Relaxed structures: V2O5

In V2O5, every O atom was replaced by S or Se. Each began in the structure of V2O5, and the atoms and the lattice relaxed within its symmetry.

V2S5 (P21/m), relaxed in rVV10:
{"group": "P2_1/m", "cell": {"a": 7.642, "b": 4.506, "c": 8.474, "beta": 92.17}, "sites": [["S", "2e", 0.0511, 0.75, 0.1646], ["S", "2e", 0.1314, 0.25, 0.4766], ["S", "2e", 0.2548, 0.75, 0.697], ["S", "2e", 0.3432, 0.25, 0.0046], ["S", "2e", 0.4451, 0.75, 0.3334], ["V", "2e", 0.1904, 0.75, 0.4054], ["V", "2e", 0.2347, 0.25, 0.7794]]}

V2S5 (P21/m), relaxed in HSE06+D3(BJ):
{"group": "P2_1/m", "cell": {"a": 7.412, "b": 4.409, "c": 8.184, "beta": 92.57}, "sites": [["S", "2e", 0.053, 0.75, 0.1604], ["S", "2e", 0.1318, 0.25, 0.4805], ["S", "2e", 0.2559, 0.75, 0.699], ["S", "2e", 0.3444, 0.25, 0.0085], ["S", "2e", 0.4458, 0.75, 0.3349], ["V", "2e", 0.1904, 0.75, 0.4068], ["V", "2e", 0.2343, 0.25, 0.7812]]}

V2Se5 (P21/m), spin-polarized, unstable to distortion according to a learned potential, relaxed in rVV10:
{"group": "P2_1/m", "cell": {"a": 7.912, "b": 4.905, "c": 8.618, "beta": 94.29}, "sites": [["Se", "2e", 0.0461, 0.75, 0.1466], ["Se", "2e", 0.1332, 0.25, 0.4735], ["Se", "2e", 0.2448, 0.75, 0.7171], ["Se", "2e", 0.4287, 0.25, 0.0008], ["Se", "2e", 0.4481, 0.75, 0.3591], ["V", "2e", 0.1776, 0.75, 0.4059], ["V", "2e", 0.233, 0.25, 0.7598]]}

V2Se5 (P21/m), spin-polarized, unstable to distortion according to a learned potential, relaxed in HSE06+D3(BJ):
{"group": "P2_1/m", "cell": {"a": 7.542, "b": 4.83, "c": 8.297, "beta": 92.82}, "sites": [["Se", "2e", 0.0456, 0.75, 0.1315], ["Se", "2e", 0.1392, 0.25, 0.4692], ["Se", "2e", 0.2428, 0.75, 0.7106], ["Se", "2e", 0.4336, 0.25, 0.0129], ["Se", "2e", 0.4541, 0.75, 0.3484], ["V", "2e", 0.175, 0.75, 0.4117], ["V", "2e", 0.2283, 0.25, 0.7582]]}
